Relaxed structures: W2GeSi3

Biaxial strain was applied to W2GeSi3 in the (100) plane. Positive strain is tensile. Indices refer to the conventional cell of the ordered crystal (Amm2). On the tetragonal axes of the simpler crystal in which Si and Ge aren't told apart, (100) is of the type {110}. The atoms and the rest of the lattice relaxed, so that the only stress is the imposed one.

W2GeSi3 (Amm2), -3% biaxial strain in the (100) plane, relaxed in PBEsol (Quantum ESPRESSO):
{"group": "Amm2", "cell": {"a": 4.613, "b": 4.43, "c": 7.667}, "sites": [["Ge", "2a", 0, 0, 0.667], ["Si", "2a", 0, 0, 0.334], ["Si", "2b", 0.5, 0, 0.1653], ["Si", "2b", 0.5, 0, 0.8358], ["W", "2a", 0, 0, 0.0004], ["W", "2b", 0.5, 0, 0.4974]]}

W2GeSi3 (Amm2), -1.5% biaxial strain in the (100) plane, relaxed in PBEsol (Quantum ESPRESSO):
{"group": "Amm2", "cell": {"a": 4.588, "b": 4.498, "c": 7.786}, "sites": [["Ge", "2a", 0, 0, 0.6668], ["Si", "2a", 0, 0, 0.3344], ["Si", "2b", 0.5, 0, 0.1649], ["Si", "2b", 0.5, 0, 0.8365], ["W", "2a", 0, 0, 0.0006], ["W", "2b", 0.5, 0, 0.4969]]}

W2GeSi3 (Amm2), +1.5% biaxial strain in the (100) plane, relaxed in PBEsol (Quantum ESPRESSO):
{"group": "Amm2", "cell": {"a": 4.539, "b": 4.635, "c": 8.023}, "sites": [["Ge", "2a", 0, 0, 0.6664], ["Si", "2a", 0, 0, 0.3351], ["Si", "2b", 0.5, 0, 0.1641], ["Si", "2b", 0.5, 0, 0.8381], ["W", "2a", 0, 0, 0.0012], ["W", "2b", 0.5, 0, 0.4951]]}

W2GeSi3 (Amm2), +3% biaxial strain in the (100) plane, relaxed in PBEsol (Quantum ESPRESSO):
{"group": "Amm2", "cell": {"a": 4.516, "b": 4.704, "c": 8.141}, "sites": [["Ge", "2a", 0, 0, 0.6661], ["Si", "2a", 0, 0, 0.3355], ["Si", "2b", 0.5, 0, 0.1637], ["Si", "2b", 0.5, 0, 0.8391], ["W", "2a", 0, 0, 0.0018], ["W", "2b", 0.5, 0, 0.4938]]}

W2GeSi3 (Amm2), +3% biaxial strain in the (100) plane, other dimensions held, relaxed in PBEsol (Quantum ESPRESSO):
{"group": "Amm2", "cell": {"a": 4.563, "b": 4.704, "c": 8.141}, "sites": [["Ge", "2a", 0, 0, 0.6659], ["Si", "2a", 0, 0, 0.3358], ["Si", "2b", 0.5, 0, 0.1634], ["Si", "2b", 0.5, 0, 0.8392], ["W", "2a", 0, 0, 0.0015], ["W", "2b", 0.5, 0, 0.4941]]}
